Relaxed structures: Ag2HgSnS3Se

A uniaxial stress strained Ag2HgSnS3Se along [010]. Positive strain is tensile. Indices refer to the conventional cell of the ordered crystal (Cm). On the tetragonal axes of the simpler crystal in which S and Se aren't told apart, [010] is of the type <110>. The atoms and the rest of the lattice relaxed, so that the only stress is the imposed one.

Ag2HgSnS3Se (Cm), relaxed in AM05 (VASP):
{"group": "Cm", "cell": {"a": 8.276, "b": 8.166, "c": 7.207, "beta": 124.76}, "sites": [["Ag", "4b", 0.4978, 0.2667, 0.9992], ["Hg", "2a", 0.0089, 0.5, 0.515], ["S", "2a", 0.1287, 0, 0.2711], ["S", "4b", 0.1321, 0.2393, 0.7644], ["Se", "2a", 0.1362, 0.5, 0.2501], ["Sn", "2a", 0.0126, 0, 0.5154]]}

Ag2HgSnS3Se (Cm), relaxed in r2SCAN+SOC (our DFT code):
{"group": "Cm", "cell": {"a": 8.268, "b": 8.141, "c": 7.3, "beta": 124.2}, "sites": [["Ag", "4b", 0.4949, 0.2709, 0.9991], ["Hg", "2a", 0.0138, 0.5, 0.5146], ["S", "2a", 0.1345, 0, 0.2809], ["S", "4b", 0.1272, 0.2384, 0.7582], ["Se", "2a", 0.1407, 0.5, 0.253], ["Sn", "2a", 0.013, 0, 0.5153]]}

Ag2HgSnS3Se (Cm), -2% uniaxial strain along [010], relaxed in r2SCAN (our DFT code):
{"group": "Cm", "cell": {"a": 8.288, "b": 8.002, "c": 7.363, "beta": 123.93}, "sites": [["Ag", "4b", 0.4921, 0.2733, 0.9963], ["Hg", "2a", 0.0144, 0.5, 0.5106], ["S", "2a", 0.1358, 0, 0.2845], ["S", "4b", 0.1273, 0.2389, 0.7606], ["Se", "2a", 0.1436, 0.5, 0.2538], ["Sn", "2a", 0.0136, 0, 0.516]]}

Ag2HgSnS3Se (Cm), -2% uniaxial strain along [010], relaxed in PBEsol (our DFT code):
{"group": "Cm", "cell": {"a": 8.245, "b": 7.958, "c": 7.248, "beta": 124.36}, "sites": [["Ag", "4b", 0.4943, 0.2701, 0.9956], ["Hg", "2a", 0.0107, 0.5, 0.5125], ["S", "2a", 0.133, 0, 0.276], ["S", "4b", 0.1321, 0.2409, 0.7669], ["Se", "2a", 0.1371, 0.5, 0.25], ["Sn", "2a", 0.0125, 0, 0.5149]]}

Ag2HgSnS3Se (Cm), -2% uniaxial strain along [010], relaxed in AM05 (VASP):
{"group": "Cm", "cell": {"a": 8.274, "b": 8.003, "c": 7.274, "beta": 124.37}, "sites": [["Ag", "4b", 0.4958, 0.2683, 0.9961], ["Hg", "2a", 0.0086, 0.5, 0.5127], ["S", "2a", 0.1306, 0, 0.2744], ["S", "4b", 0.1326, 0.2401, 0.766], ["Se", "2a", 0.1378, 0.5, 0.2522], ["Sn", "2a", 0.0124, 0, 0.515]]}

Ag2HgSnS3Se (Cm), -2% uniaxial strain along [010], relaxed in BEEF-vdW (VASP):
{"group": "Cm", "cell": {"a": 8.475, "b": 8.196, "c": 7.482, "beta": 124.04}, "sites": [["Ag", "4b", 0.4929, 0.2705, 0.9972], ["Hg", "2a", 0.0125, 0.5, 0.5104], ["S", "2a", 0.1325, 0, 0.2826], ["S", "4b", 0.1278, 0.2369, 0.7598], ["Se", "2a", 0.1454, 0.5, 0.2551], ["Sn", "2a", 0.0144, 0, 0.5164]]}

Ag2HgSnS3Se (Cm), -2% uniaxial strain along [010], relaxed in r2SCAN+SOC (our DFT code):
{"group": "Cm", "cell": {"a": 8.267, "b": 7.978, "c": 7.365, "beta": 123.81}, "sites": [["Ag", "4b", 0.4921, 0.2738, 0.9963], ["Hg", "2a", 0.0145, 0.5, 0.5111], ["S", "2a", 0.1369, 0, 0.2849], ["S", "4b", 0.1272, 0.2396, 0.76], ["Se", "2a", 0.1429, 0.5, 0.2543], ["Sn", "2a", 0.0133, 0, 0.5156]]}

Ag2HgSnS3Se (Cm), -2% uniaxial strain along [010], relaxed in HSE06 (VASP):
{"group": "Cm", "cell": {"a": 8.282, "b": 8.017, "c": 7.395, "beta": 123.79}, "sites": [["Ag", "4b", 0.4971, 0.2673, 0.9978], ["Hg", "2a", 0.0075, 0.5, 0.5121], ["S", "2a", 0.1316, 0, 0.2823], ["S", "4b", 0.1279, 0.2379, 0.756], ["Se", "2a", 0.1445, 0.5, 0.2616], ["Sn", "2a", 0.0126, 0, 0.515]]}

Ag2HgSnS3Se (Cm), -1% uniaxial strain along [010], relaxed in r2SCAN (our DFT code):
{"group": "Cm", "cell": {"a": 8.288, "b": 8.083, "c": 7.331, "beta": 124.12}, "sites": [["Ag", "4b", 0.4936, 0.2718, 0.9977], ["Hg", "2a", 0.0139, 0.5, 0.5125], ["S", "2a", 0.1346, 0, 0.2823], ["S", "4b", 0.1274, 0.2382, 0.7597], ["Se", "2a", 0.1424, 0.5, 0.2533], ["Sn", "2a", 0.0133, 0, 0.5157]]}

Ag2HgSnS3Se (Cm), -1% uniaxial strain along [010], relaxed in PBEsol (our DFT code):
{"group": "Cm", "cell": {"a": 8.246, "b": 8.039, "c": 7.214, "beta": 124.55}, "sites": [["Ag", "4b", 0.4954, 0.269, 0.9971], ["Hg", "2a", 0.0109, 0.5, 0.5144], ["S", "2a", 0.132, 0, 0.274], ["S", "4b", 0.132, 0.2403, 0.766], ["Se", "2a", 0.1361, 0.5, 0.2492], ["Sn", "2a", 0.0124, 0, 0.5148]]}

Ag2HgSnS3Se (Cm), -1% uniaxial strain along [010], relaxed in AM05 (VASP):
{"group": "Cm", "cell": {"a": 8.275, "b": 8.084, "c": 7.241, "beta": 124.56}, "sites": [["Ag", "4b", 0.4968, 0.2674, 0.9977], ["Hg", "2a", 0.0088, 0.5, 0.514], ["S", "2a", 0.1297, 0, 0.2727], ["S", "4b", 0.1324, 0.2397, 0.7651], ["Se", "2a", 0.1369, 0.5, 0.2512], ["Sn", "2a", 0.0124, 0, 0.5151]]}

Ag2HgSnS3Se (Cm), -1% uniaxial strain along [010], relaxed in BEEF-vdW (VASP):
{"group": "Cm", "cell": {"a": 8.476, "b": 8.28, "c": 7.452, "beta": 124.24}, "sites": [["Ag", "4b", 0.4945, 0.2692, 0.9986], ["Hg", "2a", 0.0119, 0.5, 0.5117], ["S", "2a", 0.1313, 0, 0.2808], ["S", "4b", 0.1278, 0.2362, 0.759], ["Se", "2a", 0.1442, 0.5, 0.2544], ["Sn", "2a", 0.0142, 0, 0.5164]]}

Ag2HgSnS3Se (Cm), -1% uniaxial strain along [010], relaxed in r2SCAN+SOC (our DFT code):
{"group": "Cm", "cell": {"a": 8.267, "b": 8.06, "c": 7.333, "beta": 124.0}, "sites": [["Ag", "4b", 0.4936, 0.2722, 0.9977], ["Hg", "2a", 0.0141, 0.5, 0.5131], ["S", "2a", 0.1357, 0, 0.2828], ["S", "4b", 0.1272, 0.2389, 0.7591], ["Se", "2a", 0.1417, 0.5, 0.2538], ["Sn", "2a", 0.0131, 0, 0.5153]]}

Ag2HgSnS3Se (Cm), -1% uniaxial strain along [010], relaxed in HSE06 (VASP):
{"group": "Cm", "cell": {"a": 8.283, "b": 8.099, "c": 7.362, "beta": 123.97}, "sites": [["Ag", "4b", 0.498, 0.2665, 0.9992], ["Hg", "2a", 0.008, 0.5, 0.5136], ["S", "2a", 0.131, 0, 0.2809], ["S", "4b", 0.1275, 0.2373, 0.7551], ["Se", "2a", 0.1435, 0.5, 0.2605], ["Sn", "2a", 0.0125, 0, 0.5149]]}

Ag2HgSnS3Se (Cm), +1% uniaxial strain along [010], relaxed in r2SCAN (our DFT code):
{"group": "Cm", "cell": {"a": 8.292, "b": 8.247, "c": 7.264, "beta": 124.53}, "sites": [["Ag", "4b", 0.0039, 0.2305, 0.9993], ["Hg", "2a", 0.4865, 0, 0.4847], ["S", "2a", 0.3676, 0.5, 0.7214], ["S", "4b", 0.3727, 0.2628, 0.242], ["Se", "2a", 0.3597, 0, 0.7485], ["Sn", "2a", 0.4868, 0.5, 0.4842]]}

Ag2HgSnS3Se (Cm), +1% uniaxial strain along [010], relaxed in PBEsol (our DFT code):
{"group": "Cm", "cell": {"a": 8.248, "b": 8.202, "c": 7.146, "beta": 124.97}, "sites": [["Ag", "4b", 0.0025, 0.2327, 0.9997], ["Hg", "2a", 0.489, 0, 0.4834], ["S", "2a", 0.37, 0.5, 0.7295], ["S", "4b", 0.3685, 0.2604, 0.2357], ["Se", "2a", 0.3656, 0, 0.7531], ["Sn", "2a", 0.4873, 0.5, 0.4847]]}

Ag2HgSnS3Se (Cm), +1% uniaxial strain along [010], relaxed in AM05 (VASP):
{"group": "Cm", "cell": {"a": 8.278, "b": 8.248, "c": 7.173, "beta": 124.97}, "sites": [["Ag", "4b", 0.0013, 0.2339, 0.9993], ["Hg", "2a", 0.4911, 0, 0.4844], ["S", "2a", 0.3722, 0.5, 0.7305], ["S", "4b", 0.3681, 0.261, 0.2364], ["Se", "2a", 0.3645, 0, 0.7511], ["Sn", "2a", 0.4871, 0.5, 0.484]]}

Ag2HgSnS3Se (Cm), +1% uniaxial strain along [010], relaxed in BEEF-vdW (VASP):
{"group": "Cm", "cell": {"a": 8.48, "b": 8.447, "c": 7.389, "beta": 124.66}, "sites": [["Ag", "4b", 0.0027, 0.2327, 0.9984], ["Hg", "2a", 0.4892, 0, 0.4867], ["S", "2a", 0.3711, 0.5, 0.7225], ["S", "4b", 0.3722, 0.2648, 0.2425], ["Se", "2a", 0.3579, 0, 0.7474], ["Sn", "2a", 0.4859, 0.5, 0.4829]]}

Ag2HgSnS3Se (Cm), +1% uniaxial strain along [010], relaxed in r2SCAN+SOC (our DFT code):
{"group": "Cm", "cell": {"a": 8.27, "b": 8.223, "c": 7.266, "beta": 124.41}, "sites": [["Ag", "4b", 0.0039, 0.2303, 0.9993], ["Hg", "2a", 0.4864, 0, 0.4843], ["S", "2a", 0.3665, 0.5, 0.7209], ["S", "4b", 0.3729, 0.2621, 0.2426], ["Se", "2a", 0.3603, 0, 0.7478], ["Sn", "2a", 0.487, 0.5, 0.4845]]}

Ag2HgSnS3Se (Cm), +1% uniaxial strain along [010], relaxed in HSE06 (VASP):
{"group": "Cm", "cell": {"a": 8.287, "b": 8.263, "c": 7.295, "beta": 124.35}, "sites": [["Ag", "4b", 0.0002, 0.2347, 0.9979], ["Hg", "2a", 0.4917, 0, 0.4849], ["S", "2a", 0.3704, 0.5, 0.7218], ["S", "4b", 0.373, 0.2636, 0.2465], ["Se", "2a", 0.358, 0, 0.7418], ["Sn", "2a", 0.4872, 0.5, 0.4843]]}

Ag2HgSnS3Se (Cm), +2% uniaxial strain along [010], relaxed in r2SCAN (our DFT code):
{"group": "Cm", "cell": {"a": 8.296, "b": 8.328, "c": 7.228, "beta": 124.75}, "sites": [["Ag", "4b", 0.0028, 0.2315, 0.9978], ["Hg", "2a", 0.4869, 0, 0.4841], ["S", "2a", 0.3687, 0.5, 0.7231], ["S", "4b", 0.3728, 0.2632, 0.2427], ["Se", "2a", 0.3606, 0, 0.7495], ["Sn", "2a", 0.4866, 0.5, 0.4837]]}

Ag2HgSnS3Se (Cm), +2% uniaxial strain along [010], relaxed in PBEsol (our DFT code):
{"group": "Cm", "cell": {"a": 8.251, "b": 8.283, "c": 7.11, "beta": 125.19}, "sites": [["Ag", "4b", 0.0016, 0.2334, 0.9982], ["Hg", "2a", 0.4891, 0, 0.4828], ["S", "2a", 0.3709, 0.5, 0.7311], ["S", "4b", 0.3687, 0.2606, 0.2364], ["Se", "2a", 0.3663, 0, 0.7543], ["Sn", "2a", 0.4869, 0.5, 0.484]]}

Ag2HgSnS3Se (Cm), +2% uniaxial strain along [010], relaxed in AM05 (VASP):
{"group": "Cm", "cell": {"a": 8.281, "b": 8.329, "c": 7.139, "beta": 125.19}, "sites": [["Ag", "4b", 0.0004, 0.2345, 0.9978], ["Hg", "2a", 0.4912, 0, 0.4841], ["S", "2a", 0.3731, 0.5, 0.732], ["S", "4b", 0.3684, 0.2613, 0.2371], ["Se", "2a", 0.3651, 0, 0.7523], ["Sn", "2a", 0.4868, 0.5, 0.4833]]}

Ag2HgSnS3Se (Cm), +2% uniaxial strain along [010], relaxed in BEEF-vdW (VASP):
{"group": "Cm", "cell": {"a": 8.484, "b": 8.53, "c": 7.355, "beta": 124.88}, "sites": [["Ag", "4b", 0.0016, 0.2332, 0.997], ["Hg", "2a", 0.4898, 0, 0.4868], ["S", "2a", 0.3721, 0.5, 0.7239], ["S", "4b", 0.3722, 0.2652, 0.243], ["Se", "2a", 0.3586, 0, 0.7486], ["Sn", "2a", 0.4855, 0.5, 0.482]]}

Ag2HgSnS3Se (Cm), +2% uniaxial strain along [010], relaxed in r2SCAN+SOC (our DFT code):
{"group": "Cm", "cell": {"a": 8.274, "b": 8.304, "c": 7.231, "beta": 124.62}, "sites": [["Ag", "4b", 0.0027, 0.2313, 0.9978], ["Hg", "2a", 0.4869, 0, 0.4837], ["S", "2a", 0.3676, 0.5, 0.7226], ["S", "4b", 0.373, 0.2625, 0.2434], ["Se", "2a", 0.3611, 0, 0.7488], ["Sn", "2a", 0.4868, 0.5, 0.484]]}

Ag2HgSnS3Se (Cm), +2% uniaxial strain along [010], relaxed in HSE06 (VASP):
{"group": "Cm", "cell": {"a": 8.289, "b": 8.345, "c": 7.261, "beta": 124.56}, "sites": [["Ag", "4b", 0.4992, 0.2649, 0.9964], ["Hg", "2a", 0.4919, 0, 0.4848], ["S", "2a", 0.3712, 0.5, 0.723], ["S", "4b", 0.3733, 0.2639, 0.2472], ["Se", "2a", 0.3587, 0, 0.743], ["Sn", "2a", 0.4869, 0.5, 0.4836]]}

Ag2HgSnS3Se (Cm), +2% uniaxial strain along [010], other dimensions held, relaxed in r2SCAN (our DFT code):
{"group": "Cm", "cell": {"a": 8.291, "b": 8.328, "c": 7.297, "beta": 124.33}, "sites": [["Ag", "4b", 0.0015, 0.2321, 0.9975], ["Hg", "2a", 0.4891, 0, 0.4845], ["S", "2a", 0.3699, 0.5, 0.7234], ["S", "4b", 0.3725, 0.2634, 0.2439], ["Se", "2a", 0.3598, 0, 0.7469], ["Sn", "2a", 0.4869, 0.5, 0.4836]]}

Ag2HgSnS3Se (Cm), +2% uniaxial strain along [010], other dimensions held, relaxed in PBEsol (our DFT code):
{"group": "Cm", "cell": {"a": 8.247, "b": 8.283, "c": 7.181, "beta": 124.75}, "sites": [["Ag", "4b", 0.0007, 0.2338, 0.9979], ["Hg", "2a", 0.4904, 0, 0.483], ["S", "2a", 0.3718, 0.5, 0.7312], ["S", "4b", 0.3687, 0.2609, 0.2376], ["Se", "2a", 0.3656, 0, 0.7522], ["Sn", "2a", 0.4872, 0.5, 0.484]]}

Ag2HgSnS3Se (Cm), +2% uniaxial strain along [010], other dimensions held, relaxed in AM05 (VASP):
{"group": "Cm", "cell": {"a": 8.276, "b": 8.329, "c": 7.207, "beta": 124.76}, "sites": [["Ag", "4b", 0.5, 0.2653, 0.9975], ["Hg", "2a", 0.4919, 0, 0.4844], ["S", "2a", 0.3734, 0.5, 0.7316], ["S", "4b", 0.3687, 0.2615, 0.2383], ["Se", "2a", 0.3643, 0, 0.7506], ["Sn", "2a", 0.4868, 0.5, 0.4832]]}

Ag2HgSnS3Se (Cm), +2% uniaxial strain along [010], other dimensions held, relaxed in BEEF-vdW (VASP):
{"group": "Cm", "cell": {"a": 8.478, "b": 8.53, "c": 7.421, "beta": 124.43}, "sites": [["Ag", "4b", 0.0012, 0.2335, 0.9967], ["Hg", "2a", 0.4907, 0, 0.4872], ["S", "2a", 0.3725, 0.5, 0.7236], ["S", "4b", 0.3726, 0.2655, 0.2444], ["Se", "2a", 0.3576, 0, 0.7465], ["Sn", "2a", 0.4856, 0.5, 0.4819]]}

Ag2HgSnS3Se (Cm), +2% uniaxial strain along [010], other dimensions held, relaxed in r2SCAN+SOC (our DFT code):
{"group": "Cm", "cell": {"a": 8.268, "b": 8.304, "c": 7.3, "beta": 124.2}, "sites": [["Ag", "4b", 0.0015, 0.2319, 0.9975], ["Hg", "2a", 0.4889, 0, 0.4841], ["S", "2a", 0.3687, 0.5, 0.7228], ["S", "4b", 0.3728, 0.2627, 0.2446], ["Se", "2a", 0.3604, 0, 0.7464], ["Sn", "2a", 0.4871, 0.5, 0.4839]]}

Ag2HgSnS3Se (Cm), +2% uniaxial strain along [010], other dimensions held, relaxed in HSE06 (VASP):
{"group": "Cm", "cell": {"a": 8.284, "b": 8.345, "c": 7.328, "beta": 124.16}, "sites": [["Ag", "4b", 0.4988, 0.2645, 0.9961], ["Hg", "2a", 0.4926, 0, 0.4851], ["S", "2a", 0.3713, 0.5, 0.7224], ["S", "4b", 0.3737, 0.2641, 0.2485], ["Se", "2a", 0.3578, 0, 0.7411], ["Sn", "2a", 0.4869, 0.5, 0.4835]]}
